Relaxed structures: Ca2IrCuN

One point defect at a time was put into Ca2IrCuN: N vacancy; Ca vacancy; B interstitial. The perfect cell has 30 atoms. Its lattice was held, and the atoms relaxed.

Ca2IrCuN (P4/mmm), relaxed in r2SCAN:
{"group": "P4/mmm", "cell": {"a": 4.983, "c": 3.749}, "sites": [["Ca", "2e", 0, 0.5, 0.5], ["Cu", "1c", 0.5, 0.5, 0], ["Ir", "1a", 0, 0, 0], ["N", "1b", 0, 0, 0.5]]}

Ca2IrCuN (P4/mmm), relaxed in PBEsol:
{"group": "P4/mmm", "cell": {"a": 4.925, "c": 3.738}, "sites": [["Ca", "2e", 0, 0.5, 0.5], ["Cu", "1c", 0.5, 0.5, 0], ["Ir", "1a", 0, 0, 0], ["N", "1b", 0, 0, 0.5]]}

A neutral N vacancy in Ca2IrCuN (P4/mmm), 30-atom cell, relaxed in r2SCAN:
{"group": "I4/mmm", "cell": {"a": 7.048, "c": 22.493}, "sites": [["Ca", "8h", 0.2475, 0.2475, 0], ["Ca", "16m", 0.2492, 0.2492, 0.1649], ["Cu", "4d", 0, 0.5, 0.25], ["Cu", "8g", 0, 0.5, 0.0836], ["Ir", "4e", 0, 0, 0.0767], ["Ir", "4e", 0, 0, 0.2478], ["Ir", "4e", 0, 0, 0.4153], ["N", "2b", 0, 0, 0.5], ["N", "4e", 0, 0, 0.1637], ["N", "4e", 0, 0, 0.3311]]}

A neutral N vacancy in Ca2IrCuN (P4/mmm), 30-atom cell, relaxed in PBEsol:
{"group": "I4/mmm", "cell": {"a": 6.966, "c": 22.426}, "sites": [["Ca", "8h", 0.2479, 0.2479, 0], ["Ca", "16m", 0.2494, 0.2494, 0.165], ["Cu", "4d", 0, 0.5, 0.25], ["Cu", "8g", 0, 0.5, 0.0833], ["Ir", "4e", 0, 0, 0.0763], ["Ir", "4e", 0, 0, 0.2475], ["Ir", "4e", 0, 0, 0.4153], ["N", "2b", 0, 0, 0.5], ["N", "4e", 0, 0, 0.1631], ["N", "4e", 0, 0, 0.331]]}

A neutral Ca vacancy in Ca2IrCuN (P4/mmm), 30-atom cell, relaxed in r2SCAN:
29
Lattice="-4.9834 4.9834 0 -4.9834 -4.9834 0 4.9834 0 11.2466" pbc="T T T"
Ir -5 0.298 0.02
Ir -5 4.696 0.02
Ca -7.491 0.005 1.835
Ca -2.508 0.005 1.835
N -0.016 -0.053 1.872
N -5 0.064 1.872
Ca -5 2.497 2.15
Cu -3.665 -2.487 3.462
Cu -1.351 2.497 3.462
Ir -5 -0.168 3.733
Ir -0.016 0.179 3.733
Ca -5 2.497 5.397
Ca -2.508 -4.978 5.594
N -5 0.024 5.629
Ca -2.508 0.005 5.594
N -0.016 -0.014 5.629
Ca -0.016 2.497 5.946
Ir -0.016 -0.237 7.517
Ir -5 0.247 7.517
Cu -1.839 -2.487 7.637
Cu -3.177 2.497 7.637
Ca -0.016 2.497 9.105
Ca -2.508 0.005 9.348
Ca 2.475 0.005 9.348
N -5 0.015 9.398
N -0.016 -0.005 9.398
Ca -0.016 -2.487 10.159
Cu -1.915 2.497 11.177
Cu 1.882 2.497 11.177

A neutral Ca vacancy in Ca2IrCuN (P4/mmm), 30-atom cell, relaxed in PBEsol:
29
Lattice="-4.9255 4.9255 0 -4.9255 -4.9255 0 4.9255 0 11.2131" pbc="T T T"
Ir -4.942 0.317 0.016
Ir -4.942 4.618 0.016
Ca -7.404 0.005 1.821
Ca -2.479 0.005 1.821
N -0.016 -0.048 1.863
N -4.942 0.059 1.863
Ca -4.942 2.468 2.176
Cu -3.593 -2.458 3.473
Cu -1.365 2.468 3.473
Ir -4.942 -0.183 3.719
Ir -0.016 0.193 3.719
Ca -4.942 2.468 5.346
N -4.942 0.025 5.609
Ca -2.479 0.005 5.582
N -0.016 -0.014 5.609
Ca 2.447 0.005 5.582
Ca -0.016 2.468 5.923
Ir -0.016 -0.253 7.493
Ir -4.942 0.263 7.493
Cu -1.736 -2.458 7.62
Cu -3.222 2.468 7.62
Ca -0.016 2.468 9.031
Ca -2.479 0.005 9.322
Ca 2.447 0.005 9.322
N -4.942 0.011 9.368
N -0.016 -0.001 9.368
Ca -0.016 -2.458 10.161
Cu -1.826 2.468 11.146
Cu 1.794 2.468 11.146

A neutral B interstitial in Ca2IrCuN (P4/mmm), 30-atom cell, relaxed in r2SCAN:
{"group": "Fmmm", "cell": {"a": 9.967, "b": 9.967, "c": 22.493}, "sites": [["B", "4a", 0, 0, 0], ["Ca", "8f", 0.25, 0.25, 0.25], ["Ca", "8i", 0, 0, 0.1086], ["Ca", "8i", 0, 0, 0.2477], ["Ca", "8i", 0, 0, 0.425], ["Ca", "16j", 0.25, 0.25, 0.0823], ["Cu", "8g", 0.2089, 0, 0], ["Cu", "16n", 0.2185, 0, 0.3328], ["Ir", "8h", 0, 0.1998, 0], ["Ir", "16m", 0, 0.234, 0.3327], ["N", "8c", 0, 0.25, 0.25], ["N", "16m", 0, 0.249, 0.0836]]}

A neutral B interstitial in Ca2IrCuN (P4/mmm), 30-atom cell, relaxed in PBEsol:
{"group": "Fmmm", "cell": {"a": 9.851, "b": 9.851, "c": 22.426}, "sites": [["B", "4a", 0, 0, 0], ["Ca", "8f", 0.25, 0.25, 0.25], ["Ca", "8i", 0, 0, 0.108], ["Ca", "8i", 0, 0, 0.2452], ["Ca", "8i", 0, 0, 0.4263], ["Ca", "16j", 0.25, 0.25, 0.0826], ["Cu", "8g", 0.2094, 0, 0], ["Cu", "16n", 0.211, 0, 0.3333], ["Ir", "8h", 0, 0.2026, 0], ["Ir", "16m", 0, 0.2309, 0.3328], ["N", "8c", 0, 0.25, 0.25], ["N", "16m", 0, 0.2499, 0.0836]]}
